Relaxed structures: KScRu2O6

In KScRu2O6, every K atom was replaced by Li, Na or Rb. Each began in the structure of KScRu2O6, and the atoms and the lattice relaxed within its symmetry.

KScRu2O6 (I-42m), unstable to distortion according to a learned potential, relaxed in r2SCAN (VASP):
{"group": "I-42m", "cell": {"a": 5.529, "c": 7.467}, "sites": [["K", "2b", 0, 0, 0.5], ["O", "4c", 0, 0.5, 0], ["O", "8i", 0.178, 0.178, 0.2101], ["Ru", "4d", 0, 0.5, 0.25], ["Sc", "2a", 0, 0, 0]]}

KScRu2O6 (I-42m), unstable to distortion according to a learned potential, relaxed in WC (SIESTA):
{"group": "I-42m", "cell": {"a": 5.466, "c": 7.536}, "sites": [["K", "2b", 0, 0, 0.5], ["O", "4c", 0, 0.5, 0], ["O", "8i", 0.1765, 0.1765, 0.2106], ["Ru", "4d", 0, 0.5, 0.25], ["Sc", "2a", 0, 0, 0]]}

LiScRu2O6 (I-42m), unstable to distortion according to a learned potential, relaxed in r2SCAN (VASP):
{"group": "I-42m", "cell": {"a": 5.451, "c": 7.314}, "sites": [["Li", "2b", 0, 0, 0.5], ["O", "4c", 0, 0.5, 0], ["O", "8i", 0.1657, 0.1657, 0.2307], ["Ru", "4d", 0, 0.5, 0.25], ["Sc", "2a", 0, 0, 0]]}

LiScRu2O6 (I-42m), unstable to distortion according to a learned potential, relaxed in WC (SIESTA):
{"group": "I-42m", "cell": {"a": 5.392, "c": 7.403}, "sites": [["Li", "2b", 0, 0, 0.5], ["O", "4c", 0, 0.5, 0], ["O", "8i", 0.1643, 0.1643, 0.2292], ["Ru", "4d", 0, 0.5, 0.25], ["Sc", "2a", 0, 0, 0]]}

NaScRu2O6 (I-42m), unstable to distortion according to a learned potential, relaxed in r2SCAN (VASP):
{"group": "I-42m", "cell": {"a": 5.469, "c": 7.381}, "sites": [["Na", "2b", 0, 0, 0.5], ["O", "4c", 0, 0.5, 0], ["O", "8i", 0.1702, 0.1702, 0.2222], ["Ru", "4d", 0, 0.5, 0.25], ["Sc", "2a", 0, 0, 0]]}

NaScRu2O6 (I-42m), unstable to distortion according to a learned potential, relaxed in WC (SIESTA):
{"group": "I-42m", "cell": {"a": 5.414, "c": 7.469}, "sites": [["Na", "2b", 0, 0, 0.5], ["O", "4c", 0, 0.5, 0], ["O", "8i", 0.169, 0.169, 0.2209], ["Ru", "4d", 0, 0.5, 0.25], ["Sc", "2a", 0, 0, 0]]}

RbScRu2O6 (I-42m), unstable to distortion according to a learned potential, relaxed in r2SCAN (VASP):
{"group": "I-42m", "cell": {"a": 5.585, "c": 7.505}, "sites": [["O", "4c", 0, 0.5, 0], ["O", "8i", 0.1812, 0.1812, 0.2047], ["Rb", "2b", 0, 0, 0.5], ["Ru", "4d", 0, 0.5, 0.25], ["Sc", "2a", 0, 0, 0]]}

RbScRu2O6 (I-42m), unstable to distortion according to a learned potential, relaxed in WC (SIESTA):
{"group": "I-42m", "cell": {"a": 5.518, "c": 7.568}, "sites": [["O", "4c", 0, 0.5, 0], ["O", "8i", 0.1801, 0.1801, 0.2053], ["Rb", "2b", 0, 0, 0.5], ["Ru", "4d", 0, 0.5, 0.25], ["Sc", "2a", 0, 0, 0]]}

RbScRu2O6 (I-42m), held on the lattice of KScRu2O6, relaxed in PBEsol (Quantum ESPRESSO):
{"group": "I-42m", "cell": {"a": 5.473, "c": 7.463}, "sites": [["O", "4c", 0, 0.5, 0], ["O", "8i", 0.1805, 0.1805, 0.2059], ["Rb", "2b", 0, 0, 0.5], ["Ru", "4d", 0, 0.5, 0.25], ["Sc", "2a", 0, 0, 0]]}

RbScRu2O6 (I-42m), held on the lattice of KScRu2O6, relaxed in r2SCAN (VASP):
{"group": "I-42m", "cell": {"a": 5.529, "c": 7.467}, "sites": [["O", "4c", 0, 0.5, 0], ["O", "8i", 0.1811, 0.1811, 0.2055], ["Rb", "2b", 0, 0, 0.5], ["Ru", "4d", 0, 0.5, 0.25], ["Sc", "2a", 0, 0, 0]]}

RbScRu2O6 (I-42m), held on the lattice of KScRu2O6, relaxed in WC (SIESTA):
{"group": "I-42m", "cell": {"a": 5.465, "c": 7.537}, "sites": [["O", "4c", 0, 0.5, 0], ["O", "8i", 0.1798, 0.1798, 0.2061], ["Rb", "2b", 0, 0, 0.5], ["Ru", "4d", 0, 0.5, 0.25], ["Sc", "2a", 0, 0, 0]]}
